Hexagonal Y3AgAl3Ge2 from first principles

The starting structure is a calculated one from the Open Quantum Materials Database.

We optimised the atoms and lattice with plane-wave r2SCAN in our DFT code, keeping the symmetry. For comparison we relaxed it with PBEsol (our DFT code) and the machine-learned potential PET-MAD-S 1.6.

Computing times, on virtual CPUs of a shared Intel Xeon server
Method | k-points | One run
r2SCAN (our DFT code) | 6×6×8 | 1.7 min on 1 CPU
PBEsol (our DFT code) | 6×6×8 | 76 s on 1 CPU
OFR2 (VASP) | 6×6×8 | not given
r2SCAN+SOC (our DFT code) | 6×6×8 | 2.5 min on 16 CPUs
HSE06 (our DFT code) | 6×6×8 | 90 s on 8 CPUs
HSE03 (our DFT code) | 6×6×8 | 95 s on 8 CPUs
PET-MAD-S 1.6 | n/a | under 1 s on 1 CPU
One run is the wall time to compute the 9-atom cell from scratch, at fixed geometry with those k-points, plus any analysis of its bands, orbitals and charges, which differs between methods.

The resistivity is only the part that phonons cause in a perfect, ordered crystal, by the Boltzmann equation with harmonic phonons and no thermal expansion. In tests, half of 74 compounds measured 1.1 to 2 times r2SCAN's value, or 1.2 to 2.1 times PBEsol's, in part from their defects. A quarter measured more, carbides often several times as much, and a few about a third less than was computed. The mean over directions is the inverse of the mean conductivity, and is near a polycrystal's value. The density of states is a broadened average over interpolated bands, and can be 20% or more from the value at the Fermi level itself.

The crystal is hexagonal (P-62m). Its primitive cell in extended XYZ format, in Å:
9
Lattice="7.0331 0 0 -3.5165 6.0908 0 0 0 4.2778" pbc="T T T"
Al 5.361 0 2.139
Al 0.836 1.448 2.139
Al -2.681 4.643 2.139
Ge 0 4.061 2.139
Ge 3.517 2.03 2.139
Y 2.915 0 0
Y 2.059 3.566 0
Y -1.458 2.525 0
Ag 0 0 0

At 0 K, r2SCAN finds no imaginary vibration in a supercell of 108 atoms.

Property | r2SCAN | PBEsol | PET-MAD-S 1.6
Formation energy (eV/atom) | −0.693 | −0.687 | −0.701
Volume per atom (Å³) | 20.36 | 19.86 | 20.39
Resistivity from phonons at 300 K (mean over directions), in μΩ cm | 55.3 | 55.5 | n/a
Bulk modulus (GPa) | n/a | 88 | 78
Density of states at E_F (states/eV per atom) | 0.41 | 0.45 | n/a
Shear modulus (GPa) | n/a | 51 | 43

It has no band gap in r2SCAN. It has none in HSE06 or HSE03 either.